Relaxed structures: PtPb4

Hydrostatic pressure was applied to PtPb4. The atoms and the lattice relaxed at each pressure.

PtPb4 (P4/nbm), at 1.5 GPa, relaxed in PBEsol (Quantum ESPRESSO):
{"group": "P4/nbm", "origin": 2, "cell": {"a": 6.676, "c": 5.811}, "sites": [["Pb", "8m", 0.08, 0.58, 0.7467], ["Pt", "2a", 0.25, 0.25, 0]]}

PtPb4 (P4/nbm), at 3 GPa, relaxed in PBEsol (Quantum ESPRESSO):
{"group": "P4/nbm", "origin": 2, "cell": {"a": 6.64, "c": 5.751}, "sites": [["Pb", "8m", 0.0807, 0.5807, 0.7453], ["Pt", "2a", 0.25, 0.25, 0]]}

PtPb4 (P4/nbm), at 4.5 GPa, relaxed in PBEsol (Quantum ESPRESSO):
{"group": "P4/nbm", "origin": 2, "cell": {"a": 6.605, "c": 5.701}, "sites": [["Pb", "8m", 0.0812, 0.5812, 0.7442], ["Pt", "2a", 0.25, 0.25, 0]]}

PtPb4 (P4/nbm), at 6 GPa, relaxed in PBEsol (Quantum ESPRESSO):
{"group": "P4/nbm", "origin": 2, "cell": {"a": 6.571, "c": 5.665}, "sites": [["Pb", "8m", 0.0813, 0.5813, 0.7433], ["Pt", "2a", 0.25, 0.25, 0]]}
